Relaxed structures: TiSiC2

A uniaxial stress strained TiSiC2 along [11-20]. Positive strain is tensile. Indices refer to the conventional cell of the ordered crystal (P63mc). The atoms and the rest of the lattice relaxed, so that the only stress is the imposed one.

TiSiC2 (P63mc), -1.5% uniaxial strain along [11-20], relaxed in r2SCAN (VASP):
{"group": "Cmc2_1", "cell": {"a": 3.136, "b": 5.535, "c": 10.705}, "sites": [["C", "4a", 0, 0.0027, 0.5105], ["C", "4a", 0, 0.3318, 0.7416], ["Si", "4a", 0, 0.0004, 0.1879], ["Ti", "4a", 0, 0.3289, 0.936]]}

TiSiC2 (P63mc), -1.5% uniaxial strain along [11-20], relaxed in PBEsol (GPAW):
{"group": "Cmc2_1", "cell": {"a": 3.125, "b": 5.522, "c": 10.686}, "sites": [["C", "4a", 0, 0.0037, 0.51], ["C", "4a", 0, 0.3318, 0.7421], ["Si", "4a", 0, 0.0002, 0.1884], ["Ti", "4a", 0, 0.3278, 0.9355]]}

TiSiC2 (P63mc), -0.75% uniaxial strain along [11-20], relaxed in r2SCAN (VASP):
{"group": "Cmc2_1", "cell": {"a": 3.16, "b": 5.525, "c": 10.69}, "sites": [["C", "4a", 0, 0.0015, 0.5102], ["C", "4a", 0, 0.3326, 0.7416], ["Si", "4a", 0, 0.0002, 0.188], ["Ti", "4a", 0, 0.331, 0.9362]]}

TiSiC2 (P63mc), -0.75% uniaxial strain along [11-20], relaxed in PBEsol (GPAW):
{"group": "Cmc2_1", "cell": {"a": 3.148, "b": 5.511, "c": 10.67}, "sites": [["C", "4a", 0, 0.0018, 0.5098], ["C", "4a", 0, 0.3324, 0.7421], ["Si", "4a", 0, 0.0002, 0.1884], ["Ti", "4a", 0, 0.3305, 0.9357]]}

TiSiC2 (P63mc), +0.75% uniaxial strain along [11-20], relaxed in r2SCAN (VASP):
{"group": "Cmc2_1", "cell": {"a": 3.208, "b": 5.503, "c": 10.66}, "sites": [["C", "4a", 0, 0.0014, 0.5098], ["C", "4a", 0, 0.3342, 0.2416], ["Si", "4a", 0, 0.0004, 0.188], ["Ti", "4a", 0, 0.3357, 0.4366]]}

TiSiC2 (P63mc), +0.75% uniaxial strain along [11-20], relaxed in PBEsol (GPAW):
{"group": "Cmc2_1", "cell": {"a": 3.196, "b": 5.487, "c": 10.639}, "sites": [["C", "4a", 0, 0.0015, 0.5094], ["C", "4a", 0, 0.3342, 0.242], ["Si", "4a", 0, 0.0002, 0.1885], ["Ti", "4a", 0, 0.3357, 0.4361]]}

TiSiC2 (P63mc), +1.5% uniaxial strain along [11-20], relaxed in r2SCAN (VASP):
{"group": "Cmc2_1", "cell": {"a": 3.232, "b": 5.491, "c": 10.644}, "sites": [["C", "4a", 0, 0.0026, 0.5096], ["C", "4a", 0, 0.3352, 0.2416], ["Si", "4a", 0, 0.0008, 0.188], ["Ti", "4a", 0, 0.3378, 0.4368]]}

TiSiC2 (P63mc), +1.5% uniaxial strain along [11-20], relaxed in PBEsol (GPAW):
{"group": "Cmc2_1", "cell": {"a": 3.22, "b": 5.474, "c": 10.622}, "sites": [["C", "4a", 0, 0.0032, 0.5091], ["C", "4a", 0, 0.3352, 0.242], ["Si", "4a", 0, 0.0006, 0.1886], ["Ti", "4a", 0, 0.3384, 0.4363]]}

TiSiC2 (P63mc), +1.5% uniaxial strain along [11-20], other dimensions held, relaxed in r2SCAN (VASP):
{"group": "Cmc2_1", "cell": {"a": 3.232, "b": 5.515, "c": 10.674}, "sites": [["C", "4a", 0, 0.002, 0.5096], ["C", "4a", 0, 0.3347, 0.2417], ["Si", "4a", 0, 0.0006, 0.1879], ["Ti", "4a", 0, 0.3368, 0.4368]]}

TiSiC2 (P63mc), +1.5% uniaxial strain along [11-20], other dimensions held, relaxed in PBEsol (GPAW):
{"group": "Cmc2_1", "cell": {"a": 3.22, "b": 5.494, "c": 10.658}, "sites": [["C", "4a", 0, 0.0024, 0.5092], ["C", "4a", 0, 0.3348, 0.2421], ["Si", "4a", 0, 0.0005, 0.1885], ["Ti", "4a", 0, 0.3372, 0.4363]]}
